Trigonal Ni4SnO8 from first principles

The starting structure is that of CaCo4O8 (R-3m), with Co replaced by Ni, and Ca replaced by Sn.

Method
VASP relaxed the atoms and the lattice in PBE+U, with PBE PAW potentials (O, Ni_pv, Sn_d), a 520 eV cutoff, Gaussian smearing of 0.05 eV, U = 6.2 eV on Ni d and 5×5×5 k-points along the computed cell's own vectors. r2SCAN was run once at that geometry, with no U, from the same starting spins. The spins are collinear and spin–orbit coupling is left out, so no moment has an orbital part. An atom's moment is the part within a sphere round it, so the atoms' moments needn't add up to the cell's. In a test, such moments on V to Ni lay typically 0.2 to 0.4 μB from measured ordered moments. In a test, a search of spin orders like the one below ended with antiparallel spins for three in four known antiferromagnets, and with parallel ones for seven in eight ferromagnets.

Computing times, on virtual CPUs of a shared server
Method | k-points | Work | Runs | Total CPU time
PBE+U (VASP) | 5×5×5 | 1 cell of 13 atoms, relaxed | 12 | 6.7 h
r2SCAN (VASP) | 5×5×5 | 1 cell of 13 atoms, fixed geometry | 1 | 19 min
A total includes any relaxation, mostly from another method's geometry, and further runs for band edges, spin states, other properties or references, whose cells and meshes can differ.

A machine-learned potential finds that the relaxed structure, once disturbed, distorts and gains about 9 meV per atom or more. In a metal, r2SCAN tends to overstate moments. The PBE+U formation energy is against the pure elements, each relaxed by the same method but with no U on Ni. It includes the fitted corrections of Wang et al. (2021) that the Materials Project uses: −0.687 eV for each O and −2.541 eV for each Ni. In a test on known compounds, such values lay typically 0.05 eV per atom from measured enthalpies, and over 0.18 in one case of ten. It doesn't show whether the crystal is stable against other compounds.

Results
Property | Method and value
Net spin moment of the 13-atom cell | PBE+U gives 4.00 μB, r2SCAN gives 4.00 μB
Formation energy | PBE+U gives −1.134 eV/atom
Volume | PBE+U gives 11.30 Å³ per atom

In PBE+U the state given has parallel spins, and no gap or one of under 0.1 eV. Its spins started with sizes of 3 μB on Ni. The crystal was first relaxed from a start with parallel spins, and two other patterns of signs were then tried at that geometry. The first state is the one given. The nearest other had antiparallel spins that cancel, and lay 8 meV per atom of Ni above it. So small a difference leaves the true order open. The relaxation kept the symmetry of the atoms and their starting spins. Any distortions of under 0.02 Å were then averaged out.

Structure
The crystal is trigonal, R-3m (No. 166, hexagonal axes), with a = 5.809 Å, c = 15.075 Å. These and the sites are of the conventional cell, and the computed one has 13 atoms.

Element | Site | Position | Spin moment in PBE+U (μB) | Spin moment in r2SCAN (μB)
O | 18h | 0.1756, 0.3511, 0.0742 | −0.05 | 0.09
O | 6c | 0, 0, 0.2737 | −0.34 | −0.13
Ni | 9e | 0, 1/2, 0 | 1.12 | 0.65
Ni | 3a | 0, 0, 0 | 1.79 | 1.68
Sn | 3b | 0, 0, 1/2 | 0.05 | 0.05